Relaxed structures: Pb2GaSbO6

A uniaxial stress strained Pb2GaSbO6 along [110]. Positive strain is tensile. Indices refer to the conventional cell of the ordered crystal (P4/mmm). The atoms and the rest of the lattice relaxed, so that the only stress is the imposed one.

Pb2GaSbO6 (P4/mmm), +0.75% uniaxial strain along [110], relaxed in PBEsol (VASP):
{"group": "Cmmm", "cell": {"a": 5.584, "b": 5.636, "c": 7.99}, "sites": [["Ga", "2c", 0, 0.5, 0.5], ["O", "4e", 0.25, 0.25, 0], ["O", "4f", 0.25, 0.25, 0.5], ["O", "4l", 0, 0.5, 0.246], ["Pb", "4k", 0, 0, 0.2804], ["Sb", "2b", 0, 0.5, 0]]}

Pb2GaSbO6 (P4/mmm), +1.5% uniaxial strain along [110], relaxed in PBEsol (VASP):
{"group": "Cmmm", "cell": {"a": 5.575, "b": 5.678, "c": 7.972}, "sites": [["Ga", "2c", 0, 0.5, 0.5], ["O", "4e", 0.25, 0.25, 0], ["O", "4f", 0.25, 0.25, 0.5], ["O", "4l", 0, 0.5, 0.2463], ["Pb", "4k", 0, 0, 0.2804], ["Sb", "2b", 0, 0.5, 0]]}

Pb2GaSbO6 (P4/mmm), +2.25% uniaxial strain along [110], relaxed in PBEsol (VASP):
{"group": "Cmmm", "cell": {"a": 5.566, "b": 5.719, "c": 7.954}, "sites": [["Ga", "2c", 0, 0.5, 0.5], ["O", "4e", 0.25, 0.25, 0], ["O", "4f", 0.25, 0.25, 0.5], ["O", "4l", 0, 0.5, 0.2465], ["Pb", "4k", 0, 0, 0.2804], ["Sb", "2b", 0, 0.5, 0]]}

Pb2GaSbO6 (P4/mmm), +2.25% uniaxial strain along [110], other dimensions held, relaxed in PBEsol (VASP):
{"group": "Cmmm", "cell": {"a": 5.594, "b": 5.719, "c": 8.008}, "sites": [["Ga", "2c", 0, 0.5, 0.5], ["O", "4e", 0.25, 0.25, 0], ["O", "4f", 0.25, 0.25, 0.5], ["O", "4l", 0, 0.5, 0.2459], ["Pb", "4k", 0, 0, 0.2805], ["Sb", "2b", 0, 0.5, 0]]}
